Relaxed structures: Y4RuCu2Zn

Films of Y4RuCu2Zn with (11-20) faces were cut to different thicknesses. Each has the bulk's composition, and bare surfaces. Indices refer to the conventional cell of the ordered crystal (R-3m). On the cubic axes of the simpler crystal in which Zn and Ru aren't told apart, (11-20) is of the type {110}. The in-plane lattice was held at the bulk's, and all atoms relaxed.

Y4RuCu2Zn (R-3m), relaxed in PBEsol:
{"group": "R-3m", "cell": {"a": 4.862, "c": 23.724}, "sites": [["Cu", "6c", 0, 0, 0.2466], ["Ru", "3a", 0, 0, 0], ["Y", "6c", 0, 0, 0.1204], ["Y", "6c", 0, 0, 0.371], ["Zn", "3b", 0, 0, 0.5]]}

The (11-20) surface of Y4RuCu2Zn (R-3m), 4.9 Å film, relaxed in r2SCAN:
16
Lattice="8.4925 0.0096 0 -2.8522 8.0188 0 0 0 15.4331" pbc="T T F"
Y 7.192 1.212 6.338
Y -1.551 6.817 6.338
Y 4.39 3.258 6.408
Y 1.25 4.77 6.408
Zn 4.246 0.005 6.684
Cu 1.553 1.934 6.867
Cu 4.087 6.094 6.867
Ru -1.426 4.009 7.086
Ru 0 0 8.347
Cu 5.513 2.085 8.566
Cu 0.127 5.944 8.566
Zn 2.82 4.014 8.749
Y 2.676 0.761 9.025
Y 2.964 7.268 9.025
Y -0.125 2.807 9.095
Y 5.765 5.221 9.095

The (11-20) surface of Y4RuCu2Zn (R-3m), 4.9 Å film, relaxed in PBEsol:
16
Lattice="8.3914 0.0054 0 -2.8222 7.9343 0 0 0 15.4331" pbc="T T F"
Y 7.101 1.189 6.353
Y 4.341 3.237 6.386
Y 1.229 4.703 6.386
Y -1.532 6.751 6.353
Zn 4.196 0.003 6.723
Cu 1.559 1.899 6.883
Cu 4.01 6.041 6.883
Ru -1.411 3.967 7.078
Ru 0 0 8.355
Cu 5.421 2.074 8.55
Cu 0.148 5.866 8.55
Zn 2.785 3.97 8.71
Y 2.64 0.735 9.047
Y 2.929 7.204 9.047
Y -0.121 2.784 9.08
Y 5.69 5.156 9.08

The (11-20) surface of Y4RuCu2Zn (R-3m), 7.3 Å film, relaxed in r2SCAN:
24
Lattice="8.4925 0.0096 0 -2.8522 8.0188 0 0 0 17.8661" pbc="T T F"
Y 4.386 3.163 6.405
Y 1.254 4.865 6.405
Zn 4.246 0.005 6.507
Y 7.205 1.173 6.486
Y -1.564 6.855 6.486
Cu 1.552 1.955 6.7
Cu 4.088 6.073 6.7
Ru -1.426 4.009 6.767
Ru 0 0 8.933
Y 2.766 0.934 8.933
Cu 5.586 2.046 8.933
Y -0.036 2.997 8.933
Zn 2.82 4.014 8.933
Y 5.677 5.031 8.933
Cu 0.054 5.983 8.933
Y 2.874 7.094 8.933
Ru -1.426 4.009 11.099
Cu 1.552 1.955 11.166
Cu 4.088 6.073 11.166
Zn 4.246 0.005 11.359
Y 7.205 1.173 11.38
Y -1.564 6.855 11.38
Y 4.386 3.163 11.461
Y 1.254 4.865 11.461

The (11-20) surface of Y4RuCu2Zn (R-3m), 7.3 Å film, relaxed in PBEsol:
24
Lattice="8.3914 0.0054 0 -2.8222 7.9343 0 0 0 17.8661" pbc="T T F"
Y 4.332 3.124 6.43
Y 1.237 4.815 6.43
Zn 4.196 0.003 6.535
Y 7.124 1.152 6.505
Y -1.555 6.787 6.505
Cu 1.547 1.936 6.715
Cu 4.022 6.004 6.715
Ru -1.411 3.967 6.799
Ru 0 0 8.933
Y 2.735 0.916 8.933
Cu 5.509 2.039 8.933
Y -0.03 2.957 8.933
Zn 2.785 3.97 8.933
Y 5.599 4.983 8.933
Cu 0.06 5.901 8.933
Y 2.835 7.024 8.933
Ru -1.411 3.967 11.067
Cu 1.547 1.936 11.151
Cu 4.022 6.004 11.151
Zn 4.196 0.003 11.331
Y 7.124 1.152 11.361
Y 4.332 3.124 11.437
Y 1.237 4.815 11.437
Y -1.555 6.787 11.361

The (11-20) surface of Y4RuCu2Zn (R-3m), 9.7 Å film, relaxed in r2SCAN:
32
Lattice="8.4925 0.0096 0 -2.8522 8.0188 0 0 0 20.2992" pbc="T T F"
Y 4.413 3.176 6.33
Y 1.227 4.852 6.33
Y 7.229 1.173 6.44
Y -1.589 6.855 6.44
Zn 4.246 0.005 6.539
Cu 1.546 2.001 6.763
Ru -1.426 4.009 6.849
Cu 4.094 6.027 6.763
Ru 0 0 8.695
Cu 5.594 2.032 8.695
Zn 2.82 4.014 8.701
Cu 0.046 5.996 8.695
Y 2.774 0.954 8.956
Y -0.062 2.993 9.02
Y 5.703 5.035 9.02
Y 2.866 7.074 8.956
Y 7.129 1.026 11.279
Y 4.292 3.065 11.343
Y 1.348 4.964 11.343
Y -1.488 7.002 11.279
Zn 4.246 0.005 11.598
Cu 1.472 1.987 11.605
Ru -1.426 4.009 11.604
Cu 4.168 6.042 11.605
Ru 0 0 13.45
Cu 5.52 2.018 13.536
Cu 0.12 6.01 13.536
Zn 2.82 4.014 13.761
Y -0.163 2.846 13.859
Y 5.803 5.182 13.859
Y 2.653 0.843 13.969
Y 2.987 7.186 13.969

The (11-20) surface of Y4RuCu2Zn (R-3m), 9.7 Å film, relaxed in PBEsol:
32
Lattice="8.3914 0.0054 0 -2.8222 7.9343 0 0 0 20.2992" pbc="T T F"
Y 4.358 3.141 6.351
Y 1.211 4.799 6.351
Y 7.145 1.154 6.468
Y -1.576 6.786 6.468
Zn 4.196 0.003 6.6
Cu 1.543 1.977 6.799
Cu 4.026 5.963 6.799
Ru -1.411 3.967 6.891
Ru 0 0 8.7
Cu 5.508 2.011 8.691
Zn 2.785 3.97 8.698
Cu 0.061 5.928 8.691
Y 2.737 0.938 8.986
Y -0.062 2.954 9.031
Y 5.631 4.986 9.031
Y 2.832 7.002 8.986
Y 7.042 1.019 11.268
Y 4.243 3.035 11.314
Y 1.326 4.905 11.314
Y -1.473 6.921 11.268
Zn 4.196 0.003 11.601
Cu 1.472 1.961 11.609
Ru -1.411 3.967 11.599
Cu 4.097 5.979 11.609
Ru 0 0 13.408
Cu 5.437 1.995 13.5
Cu 0.132 5.944 13.5
Zn 2.785 3.97 13.699
Y -0.165 2.819 13.831
Y 5.734 5.121 13.831
Y 2.622 0.832 13.949
Y 2.947 7.108 13.949

The (11-20) surface of Y4RuCu2Zn (R-3m), 12.2 Å film, relaxed in r2SCAN:
40
Lattice="8.4925 0.0096 0 -2.8522 8.0188 0 0 0 22.7322" pbc="T T F"
Y 4.412 3.173 6.344
Y 1.228 4.856 6.344
Zn 4.246 0.005 6.483
Y 7.22 1.18 6.453
Y -1.58 6.848 6.453
Cu 1.53 1.998 6.724
Cu 4.11 6.031 6.724
Ru -1.426 4.009 6.817
Zn 2.82 4.014 8.74
Ru 0 0 8.79
Cu 5.589 2.022 8.774
Cu 0.051 6.006 8.774
Y 2.762 0.946 8.905
Y 2.878 7.082 8.905
Y -0.063 2.988 9.002
Y 5.703 5.041 9.002
Zn 4.246 0.005 11.366
Y 7.138 1.035 11.366
Cu 1.465 1.941 11.366
Y 4.311 3.038 11.366
Ru -1.426 4.009 11.366
Y 1.33 4.991 11.366
Cu 4.175 6.088 11.366
Y -1.497 6.993 11.366
Y -0.063 2.988 13.73
Y 5.703 5.041 13.73
Y 2.762 0.946 13.828
Y 2.878 7.082 13.828
Ru 0 0 13.942
Cu 5.589 2.022 13.958
Zn 2.82 4.014 13.992
Cu 0.051 6.006 13.958
Ru -1.426 4.009 15.915
Cu 1.53 1.998 16.008
Cu 4.11 6.031 16.008
Zn 4.246 0.005 16.249
Y 7.22 1.18 16.28
Y -1.58 6.848 16.28
Y 4.412 3.173 16.388
Y 1.228 4.856 16.388

The (11-20) surface of Y4RuCu2Zn (R-3m), 12.2 Å film, relaxed in PBEsol:
40
Lattice="8.3914 0.0054 0 -2.8222 7.9343 0 0 0 22.7322" pbc="T T F"
Y 4.356 3.134 6.384
Y 1.214 4.805 6.384
Zn 4.196 0.003 6.548
Y 7.137 1.157 6.498
Y -1.568 6.782 6.498
Cu 1.524 1.977 6.767
Cu 4.045 5.963 6.767
Ru -1.411 3.967 6.873
Ru 0 0 8.811
Cu 5.504 2.005 8.787
Zn 2.785 3.97 8.765
Cu 0.066 5.935 8.787
Y 2.728 0.93 8.937
Y 2.842 7.009 8.937
Y -0.06 2.953 9.025
Y 5.63 4.986 9.025
Zn 4.196 0.003 11.366
Y 7.058 1.026 11.366
Cu 1.471 1.933 11.366
Y 4.263 3.003 11.366
Ru -1.411 3.967 11.366
Y 1.306 4.936 11.366
Cu 4.099 6.007 11.366
Y -1.489 6.913 11.366
Y -0.06 2.953 13.708
Y 5.63 4.986 13.708
Y 2.728 0.93 13.795
Y 2.842 7.009 13.795
Ru 0 0 13.921
Cu 5.504 2.005 13.945
Cu 0.066 5.935 13.945
Zn 2.785 3.97 13.968
Ru -1.411 3.967 15.859
Cu 1.524 1.977 15.965
Cu 4.045 5.963 15.965
Zn 4.196 0.003 16.185
Y 7.137 1.157 16.234
Y -1.568 6.782 16.234
Y 4.356 3.134 16.348
Y 1.214 4.805 16.348
